Relaxed structures from a DFT study of Ba on Zr's site in PbZrO3 (Pbam)

They can include metastable forms and reference structures, such as a clean host or a free molecule. Learned potentials proposed many of the starting structures, and made any amorphous part.

A periodic cell (BaO48Pb16Zr15, charge +3, net moment 1 μB), relaxed in DD-RSH-CAM:
80
Lattice="-5.9157 0 8.2202 5.9157 0 8.2202 0 11.8259 0" pbc="T T T"
O -0.03 8.828 1.769
Ba 1.108 4.444 1.853
O 0.387 2.009 2.124
Zr 1.487 10.224 2.137
Zr -1.526 7.531 2.152
O -0.529 11.448 2.823
O -0.651 5.836 2.991
Pb -2.049 4.477 3.747
Pb 1.341 1.483 3.972
O -1.476 2.407 4.147
O -1.602 8.325 4.133
Pb 1.919 7.367 4.201
O 1.293 9.983 4.197
O 1.776 3.721 4.292
Pb -1.001 10.356 4.522
O -2.613 5.816 5.357
O 0.176 0.214 5.604
O -2.512 11.458 5.687
O 3.045 5.865 5.929
O 0.164 6.051 6.049
Zr -1.488 1.621 6.137
Zr -1.363 7.356 6.109
Zr -4.354 10.353 6.118
O 3.116 11.753 6.123
Zr 1.419 4.434 6.169
Zr 1.71 10.38 6.206
O -3.284 8.537 6.271
O -0.312 9.235 6.27
O 2.82 8.733 6.392
O 0.064 2.917 6.52
O -2.911 2.95 6.487
O 3.092 2.945 6.576
O -3.852 5.106 7.831
Pb 4.086 4.284 8.037
Pb -4.729 1.304 8.138
O -1.704 7.296 8.135
Pb -4.144 7.434 8.098
O -1.267 1.127 8.166
Pb 1.17 1.542 8.209
Pb -1.748 4.34 8.183
O 1.78 4.655 8.216
Pb 1.887 7.443 8.238
Pb 4.801 10.166 8.154
O 1.162 10.579 8.191
O 4.726 1.228 8.33
O 4.24 7.199 8.278
Pb -1.171 10.225 8.312
O -4.636 10.671 8.282
O -2.486 3.145 10.049
O 2.807 8.826 10.018
O 0.32 2.704 10.126
O 3.373 3.273 10.114
Zr -1.599 1.368 10.24
Zr 1.331 4.513 10.185
O -3.009 8.907 10.224
O -0.158 9.008 10.152
Zr 4.339 1.397 10.309
O -0.127 5.824 10.327
Zr -1.441 7.37 10.257
Zr 1.521 10.383 10.261
O 2.694 0.206 10.428
O -0.103 11.761 10.517
O -3.261 0.181 10.579
O 2.748 6.03 10.599
O -2.925 6.079 10.745
Pb -1.877 4.32 12.036
Pb 1.118 1.471 12.059
O 1.735 4.073 12.244
O -1.366 1.696 12.336
O 1.27 10.085 12.339
Pb -1.145 10.151 12.252
O -1.502 7.756 12.383
Pb 1.639 7.434 12.455
O 0.249 6.093 14.187
O 0.23 0.123 14.318
Zr 1.439 4.375 14.304
Zr -1.464 1.46 14.382
Zr -1.348 7.301 14.402
O -0.141 9.046 14.593
O 0.07 3.003 14.666
